Relaxed structures: BiGaSe3

Films of BiGaSe3 with (010) faces were cut to different thicknesses. Each has the bulk's composition, and bare surfaces. Indices refer to the conventional cell of the ordered crystal (P21/m). The in-plane lattice was held at the bulk's, and all atoms relaxed.

BiGaSe3 (P21/m), relaxed in PBEsol:
{"group": "P2_1/m", "cell": {"a": 7.671, "b": 3.901, "c": 10.034, "beta": 92.74}, "sites": [["Bi", "2e", 0.2083, 0.25, 0.9365], ["Ga", "2e", 0.4536, 0.25, 0.3748], ["Se", "2e", 0.0198, 0.25, 0.1783], ["Se", "2e", 0.2936, 0.75, 0.4603], ["Se", "2e", 0.486, 0.75, 0.8509]]}

The (010) surface of BiGaSe3 (P21/m), 3.9 Å film, relaxed in PBEsol:
10
Lattice="10.0333 0.0029 0 -0.368 7.6616 0 0 0 14.95" pbc="T T F"
Se 4.495 4.654 5.85
Se 8.354 3.189 6.271
Bi 0.141 5.989 6.682
Se 1.629 0.852 6.995
Ga 6.232 3.682 7.117
Ga 3.433 3.983 7.833
Se 8.036 6.812 7.955
Bi 9.524 1.676 8.268
Se 1.311 4.475 8.679
Se 5.171 3.01 9.1

The (010) surface of BiGaSe3 (P21/m), 7.8 Å film, relaxed in PBEsol:
20
Lattice="10.0333 0.0029 0 -0.368 7.6616 0 0 0 18.8501" pbc="T T F"
Se 8.541 3.104 6.047
Bi 0.475 5.454 6.671
Se 4.74 1.745 6.928
Ga 6.445 3.338 7.003
Se 8.169 6.577 7.06
Se 5.324 5.151 8.145
Se 1.484 7.598 8.196
Bi 9.42 1.247 8.251
Ga 3.683 3.286 8.415
Se 1.354 3.802 8.751
Se 8.311 3.862 10.099
Ga 5.982 4.379 10.436
Bi 0.245 6.417 10.599
Se 8.181 0.066 10.654
Se 4.341 2.514 10.705
Se 1.497 1.087 11.79
Ga 3.22 4.327 11.847
Se 4.925 5.919 11.922
Bi 9.191 2.211 12.179
Se 1.125 4.56 12.803

The (010) surface of BiGaSe3 (P21/m), 11.7 Å film, relaxed in PBEsol:
30
Lattice="10.0333 0.0029 0 -0.368 7.6616 0 0 0 22.7501" pbc="T T F"
Se 8.657 2.822 5.976
Bi 0.519 4.833 6.665
Se 8.326 6.233 6.803
Se 5.22 1.418 7.231
Ga 6.841 3.159 7.498
Bi 9.595 0.781 8.134
Se 5.21 4.936 8.141
Ga 3.826 2.897 8.467
Se 1.584 7.028 8.468
Se 1.455 3.249 8.824
Se 8.172 3.495 9.737
Ga 5.968 4.124 10.344
Se 7.993 7.4 10.506
Bi 0.322 5.874 10.644
Se 4.561 2.089 10.722
Se 5.104 5.576 12.028
Bi 9.343 1.79 12.106
Se 1.672 0.264 12.244
Ga 3.697 3.541 12.406
Se 1.494 4.17 13.013
Se 8.211 4.416 13.926
Se 8.081 0.636 14.282
Ga 5.839 4.768 14.283
Se 4.455 2.729 14.609
Bi 0.07 6.883 14.616
Ga 2.824 4.505 15.252
Se 4.446 6.247 15.52
Se 1.339 1.432 15.947
Bi 9.146 2.831 16.085
Se 1.008 4.843 16.774

The (010) surface of BiGaSe3 (P21/m), 15.6 Å film, relaxed in PBEsol:
40
Lattice="10.0333 0.0029 0 -0.368 7.6616 0 0 0 26.6501" pbc="T T F"
Se 8.266 1.748 6.251
Se 8.131 5.257 6.705
Bi 0.22 3.735 6.904
Ga 6.52 2.085 7.841
Se 4.989 0.242 7.855
Bi 9.299 7.384 7.968
Se 4.773 3.868 8.184
Se 1.48 5.726 8.627
Ga 3.554 1.813 8.904
Se 1.171 2.142 9.206
Se 7.842 2.884 9.9
Se 7.953 6.876 10.337
Ga 5.629 3.515 10.444
Bi -0.023 5.051 10.895
Se 4.461 1.449 11.206
Bi 9.673 1.265 11.834
Se 4.678 5.144 11.934
Se 1.298 7.049 12.376
Ga 3.581 3.034 12.769
Se 1.313 3.345 13.224
Se 8.352 4.32 13.426
Ga 6.084 4.631 13.881
Se 8.367 0.616 14.274
Se 4.987 2.521 14.716
Bi -0.008 6.399 14.816
Se 5.204 6.215 15.444
Bi 9.689 2.613 15.755
Ga 4.036 4.15 16.206
Se 1.713 0.788 16.313
Se 1.823 4.781 16.75
Se 8.494 5.522 17.444
Ga 6.112 5.852 17.746
Se 8.185 1.939 18.023
Se 4.892 3.796 18.466
Bi 0.366 0.281 18.682
Ga 3.145 5.58 18.81
Se 4.676 7.423 18.795
Bi 9.445 3.929 19.746
Se 1.534 2.407 19.945
Se 1.399 5.917 20.399
